Crystal record: NbTiIr6 (P-6m2)

NbTiIr6 was built from NbWCo6 (P-6m2; itself made from WCo3 by substitution) by replacing Co by Ir, then replacing W by Ti.

r2SCAN: meta-GGA DFT (VASP), gave the structure
PBEsol: plane-wave DFT (VASP), relaxed for itself
PET-OMAD-S: machine-learned potential, relaxed for itself
LAK: meta-GGA DFT (VASP), relaxed for itself

Computing times, on virtual CPUs of a shared Intel Xeon server
Method | k-points | One run
r2SCAN (VASP) | 8×8×9 | not given
r2SCAN (GPAW) | 8×8×9 | 2.9 min on 8 CPUs
PBEsol (VASP) | 8×8×9 | not given
LAK (VASP) | 8×8×9 | not given
PET-OMAD-S | n/a | under 1 s on 1 CPU
One run is the wall time to compute the 8-atom cell from scratch, at fixed geometry with those k-points, plus any analysis of its bands, orbitals and charges, which differs between methods.

The density of states is a broadened average over interpolated bands, and can be 20% or more from the value at the Fermi level itself.

{"space_group": "P-6m2 (No. 187)", "abc_angstrom": [5.517, 5.517, 4.444], "angles": [90, 90, 120], "sites": [["Ir", "3j", 0.5016, 0.0032, 0], ["Ir", "3k", 0.3387, 0.1693, 0.5], ["Nb", "1a", 0, 0, 0], ["Ti", "1d", 0.3333, 0.6667, 0.5]]}

At 0 K, PET-OMAD-S finds no imaginary vibration in a supercell of 64 atoms.

Property | Method and value
Formation energy (eV/atom) | r2SCAN gives −0.716, PBEsol gives −0.660, PET-OMAD-S gives −0.661, LAK gives −0.713
Volume per atom (Å³) | r2SCAN gives 14.64, PBEsol gives 14.39, PET-OMAD-S gives 14.35, LAK gives 15.03
Bulk modulus (GPa) | PET-OMAD-S gives 319
Density of states at E_F (states/eV per atom) | r2SCAN gives 0.49, PBEsol gives 0.55, LAK gives 0.48

It has no band gap in r2SCAN, and the states at the Fermi level are mainly Ir d.